CdHgRu4P2 (C2/m)

This crystal was modelled from MgRu2P (Cmcm) by replacing Mg by Hg, then making a 2 + 2 superlattice of Hg and Cd (001) planes (on the ordered crystal's own axes).

Method
Structure relaxed by r2SCAN in the program VASP. Relaxed separately: PBEsol (VASP) and the machine-learned potential PET-OMat-S.

Computing times, on virtual CPUs of a shared Intel Xeon server
Method | k-points | One run
r2SCAN (VASP) | 10×10×3 | not given
r2SCAN (GPAW) | 10×10×3 | 36 min on 8 CPUs
PBEsol (VASP) | 10×10×3 | not given
PET-OMat-S | n/a | under 1 s on 1 CPU
One run is the wall time to compute the 16-atom cell from scratch, at fixed geometry with those k-points, plus any analysis of its bands, orbitals and charges, which differs between methods.

The formation energy's elemental references include orthorhombic P. The density of states is a broadened average over interpolated bands, and can be 20% or more from the value at the Fermi level itself. The k-mesh alone can make changes of about 3% in the density of states, so its trend here is hardly resolved.

Structure
The crystal is monoclinic (C2/m). Its primitive cell in fractional coordinates:
a, b, c = 3.096, 6.817, 12.037 Å; α, β, γ = 90.22°, 90°, 76.87°
Cd 0.0083 0.9833 0.6236
Cd 0.9917 0.0167 0.3764
Hg 0.0115 0.977 0.1273
Hg 0.9885 0.023 0.8727
P 0.7851 0.4299 0.6248
P 0.7871 0.4258 0.1249
P 0.2129 0.5742 0.8751
P 0.2149 0.5701 0.3752
Ru 0.3423 0.3154 0.7498
Ru 0.3446 0.3108 0.2491
Ru 0.6554 0.6892 0.7509
Ru 0.6577 0.6846 0.2502
Ru 0.6556 0.6888 0.4999
Ru 0.6575 0.6849 0.0011
Ru 0.3425 0.3151 0.9989
Ru 0.3444 0.3112 0.5001

Properties
Property | Method and value
Formation energy (eV/atom) | r2SCAN gives −0.256, PBEsol gives −0.247, PET-OMat-S gives −0.202
Volume per atom (Å³) | r2SCAN gives 15.46, PBEsol gives 15.08, PET-OMat-S gives 15.72
Bulk modulus (GPa) | PET-OMat-S gives 138
Density of states within 0.4 eV of E_F (states/eV per atom) | r2SCAN gives 0.65, PBEsol gives 0.68

It has no band gap in r2SCAN, and the states at the Fermi level are mainly Ru d.

Stability
At 0 K, PET-OMat-S finds no imaginary vibration in a supercell of 32 atoms.